Relaxed structures: CoNiCu3

Shear strain was applied to CoNiCu3 between [001] and [010]. The strain is the decrease of the right angle between them, in hundredths of a radian. Indices refer to the conventional cell of the ordered crystal (Cm). On the tetragonal axes of the simpler crystal in which Co and Ni aren't told apart, [001] is of the type <331> and [010] is of the type <110>. Only the atoms relaxed in the strained cells.

CoNiCu3 (Cm), +1.8% shear strain between [001] and [010], spin-polarized, relaxed in PBEsol:
15
Lattice="0.0317 3.5193 0 -2.7502 -1.7843 -4.5421 -7.5184 1.6919 4.5422" pbc="T T T"
Co -4.314 -0.044 -3.565
Cu -1.863 -0.023 -3.007
Co -3.401 1.723 -2.087
Cu -7.219 -0.06 -1.836
Cu -0.94 1.745 -1.486
Ni -4.802 -0.038 -1.223
Ni -2.473 -0.028 -0.587
Cu -6.3 1.709 -0.323
Cu -0.012 3.513 0.023
Ni -3.866 1.73 0.281
Cu -7.823 3.449 0.607
Cu -5.368 3.477 1.197
Co -2.9 3.499 1.766
Cu -6.926 1.697 2.123
Cu -6 3.465 3.636

CoNiCu3 (Cm), +3.6% shear strain between [001] and [010], spin-polarized, relaxed in PBEsol:
15
Lattice="0.0633 3.5193 0 -2.766 -1.8089 -4.5421 -7.5025 1.6241 4.5422" pbc="T T T"
Co -4.314 -0.089 -3.565
Cu -1.863 -0.045 -3.006
Co -3.385 1.686 -2.087
Cu -7.219 -0.119 -1.837
Cu -0.925 1.73 -1.486
Ni -4.802 -0.076 -1.224
Ni -2.473 -0.055 -0.587
Cu -6.283 1.658 -0.324
Cu 0.019 3.507 0.024
Ni -3.849 1.701 0.281
Cu -7.791 3.378 0.607
Cu -5.336 3.434 1.196
Co -2.867 3.479 1.765
Cu -6.91 1.635 2.123
Cu -5.969 3.411 3.636

CoNiCu3 (Cm), +5.4% shear strain between [001] and [010], spin-polarized, relaxed in PBEsol:
15
Lattice="0.095 3.5193 0 -2.7818 -1.8335 -4.5421 -7.4867 1.5563 4.5422" pbc="T T T"
Co -4.315 -0.133 -3.565
Cu -1.864 -0.068 -3.005
Co -3.37 1.649 -2.086
Cu -7.218 -0.179 -1.838
Cu -0.91 1.715 -1.485
Ni -4.802 -0.113 -1.224
Ni -2.474 -0.083 -0.586
Cu -6.267 1.607 -0.325
Cu 0.05 3.501 0.025
Ni -3.833 1.672 0.28
Cu -7.759 3.307 0.607
Cu -5.303 3.392 1.195
Co -2.835 3.46 1.765
Cu -6.894 1.573 2.123
Cu -5.937 3.356 3.636
